PbSiGe3O9 (P-6c2)

This crystal was built from BaSi4O9 (P-6c2) by replacing Ba by Pb, then replacing 75% of the Si by Ge in an ordered pattern.

Method
Structure relaxed by r2SCAN in the program VASP. Also run on that structure: the hybrid HSE06 (VASP). Relaxed separately: PBEsol (VASP).

Computing times, on virtual CPUs of a shared Intel Xeon server
Method | k-points | One run
r2SCAN (VASP) | 4×4×2 | not given
r2SCAN (GPAW) | 4×4×2 | 41 min on 8 CPUs
PBEsol (VASP) | 4×4×2 | not given
HSE06 (VASP) | 2×2×1 | not given
One run is the wall time to compute the 28-atom cell from scratch, at fixed geometry with those k-points, plus any analysis of its bands, orbitals and charges, which differs between methods.

A machine-learned potential finds that this structure, once disturbed, distorts and gains at least 11 meV per atom. Spin-orbit coupling is left out of the properties listed below, though the crystal holds Pb.

Structure
data_PbSiGe3O9
_symmetry_space_group_name_H-M 'P-6c2'
_symmetry_Int_Tables_number 188
_cell_length_a 6.59
_cell_length_b 6.59
_cell_length_c 9.849
_cell_angle_alpha 90
_cell_angle_beta 90
_cell_angle_gamma 120
loop_
_atom_site_label
_atom_site_fract_x
_atom_site_fract_y
_atom_site_fract_z
O1 0.0456 0.582 0.25
O2 0.2349 0.0222 0.1009
Si1 0 0 0
Ge1 0.1145 0.3546 0.25
Pb1 0.6667 0.3333 0

Si has 6 O at 1.78 Å; Ge has 4 O at 1.73 to 1.77 Å; Pb has 6 O at 2.73 Å.

Properties
Band gap (eV): r2SCAN gives 3.64, HSE06 gives 4.76, PBEsol gives 3.19
Formation energy (eV/atom): r2SCAN gives −1.960, PBEsol gives −1.871
Volume per atom (Å³): r2SCAN gives 13.23, PBEsol gives 13.19
Harmonic-mean electron mass (m_e): r2SCAN gives 0.800, PBEsol gives 0.783

In r2SCAN the gap is indirect; the valence edge is mainly O p.

Stability
At 0 K, the machine-learned potential MACE-MPA-0 finds it unstable, with imaginary vibration at the zone centre (down to 42i cm⁻¹).